WRu2Ni (I4/mmm)

This crystal was derived from WCo2Ni (I4/mmm) by replacing Co by Ru.

How was it computed?
Our DFT code relaxed the cell in r2SCAN, with our DFT code's soft PAW datasets, plane waves to 500 eV, Gaussian smearing of 0.1 eV. A copy was also relaxed with the hybrid HSE06 (our DFT code) and PBEsol (our DFT code).

Computing times, on virtual CPUs of a shared AMD EPYC server
Method | k-points | One run
r2SCAN (our DFT code) | 15×15×15 | 64 s on 1 CPU
PBEsol (our DFT code) | 15×15×15 | 44 s on 1 CPU
SCAN (VASP) | 15×15×15 | not given
HSE06 (our DFT code) | 12×12×12 | 34 s on 8 CPUs
HISS (our DFT code) | 12×12×12 | 36 s on 8 CPUs
RPA@r2SCAN (VASP) | n/a | not given
One run is the wall time to compute the 4-atom cell from scratch, at fixed geometry with those k-points, plus any analysis of its bands, orbitals and charges, which differs between methods. The RPA's time for a cell covers about twenty starts of its program, on the primitive cell and several k-meshes, which count as one run.

The properties listed below are for a state with no moment on Ni. HSE06 tends to make a metal's bands too wide and its moments too large, so a GGA is often nearer to measurement. The density of states is a broadened average over interpolated bands, and can be 20% or more from the value at the Fermi level itself.

Where are the atoms?
data_WRu2Ni
_symmetry_space_group_name_H-M 'I4/mmm'
_symmetry_Int_Tables_number 139
_cell_length_a 3.864
_cell_length_b 3.864
_cell_length_c 7.189
_cell_angle_alpha 90
_cell_angle_beta 90
_cell_angle_gamma 90
loop_
_atom_site_label
_atom_site_fract_x
_atom_site_fract_y
_atom_site_fract_z
Ru1 0 0.5 0.25
Ni1 0 0 0.5
W1 0 0 0

What does the calculation predict?
Property | r2SCAN | HSE06 | PBEsol
Formation energy (eV/atom) | 0.044 | 0.088 | 0.022
Volume per atom (Å³) | 13.42 | 13.24 | 13.25
Bulk modulus (GPa) | n/a | n/a | 311
Density of states at E_F (states/eV per atom) | 1.03 | 0.77 | 1.06
Shear modulus (GPa) | n/a | n/a | 136
Debye temperature from elasticity (K) | n/a | n/a | 440

It has no band gap in r2SCAN, and the states at the Fermi level are mainly Ru d and Ni d. It has none in HSE06 or HISS either. The machine-learned potential SevenNet-0 disagrees on the shear modulus, giving 53 GPa.

What is known of its stability?
At 0 K, r2SCAN finds no imaginary vibration at the zone centre. In r2SCAN it is unstable against its elements. The RPA's numerical error is about 5 meV per atom in a crystal with a clear gap and 15 in one without, or at times three times that, so it doesn't resolve smaller differences. Its formation energies count from magnetic elements whose own energies can be 0.1 to 0.2 eV per atom off. In RPA@r2SCAN (VASP), at the r2SCAN geometry, this crystal's formation energy from the elements is 0.062 eV/atom.